Relaxed structures: CoTiF6

One point defect at a time was put into CoTiF6: F vacancy; Co vacancy; Ti-on-Co antisite. The perfect cell has 32 atoms. Its lattice was held, and the atoms relaxed.

A neutral F vacancy in CoTiF6 (Fm-3m), 32-atom cell, spin-polarized, not the ground state, relaxed in PBEsol:
{"group": "P4mm", "cell": {"a": 7.713, "c": 7.713}, "sites": [["Co", "1a", 0, 0, 0.0004], ["Co", "1b", 0.5, 0.5, 0.9896], ["Co", "2c", 0, 0.5, 0.5025], ["F", "1a", 0, 0, 0.2579], ["F", "1a", 0, 0, 0.7426], ["F", "1b", 0.5, 0.5, 0.2446], ["F", "2c", 0, 0.5, 0.2435], ["F", "2c", 0, 0.5, 0.7566], ["F", "4e", 0, 0.2442, 0.4993], ["F", "4e", 0, 0.2581, 0.0017], ["F", "4f", 0.2457, 0.5, 0.9878], ["F", "4f", 0.2665, 0.5, 0.5225], ["Ti", "1a", 0, 0, 0.5001], ["Ti", "1b", 0.5, 0.5, 0.4737], ["Ti", "2c", 0, 0.5, 0.9989]]}

A neutral Co vacancy in CoTiF6 (Fm-3m), 32-atom cell, spin-polarized, not the ground state, relaxed in r2SCAN:
{"group": "Pm-3m", "cell": {"a": 7.732}, "sites": [["Co", "3c", 0, 0.5, 0.5], ["F", "6e", 0, 0, 0.2712], ["F", "6f", 0.2584, 0.5, 0.5], ["F", "12h", 0, 0.2523, 0.5], ["Ti", "1b", 0.5, 0.5, 0.5], ["Ti", "3d", 0, 0, 0.5]]}

A neutral Co vacancy in CoTiF6 (Fm-3m), 32-atom cell, spin-polarized, not the ground state, relaxed in PBEsol:
{"group": "Pm-3m", "cell": {"a": 7.713}, "sites": [["Co", "3c", 0, 0.5, 0.5], ["F", "6e", 0, 0, 0.2707], ["F", "6f", 0.258, 0.5, 0.5], ["F", "12h", 0, 0.2522, 0.5], ["Ti", "1b", 0.5, 0.5, 0.5], ["Ti", "3d", 0, 0, 0.5]]}
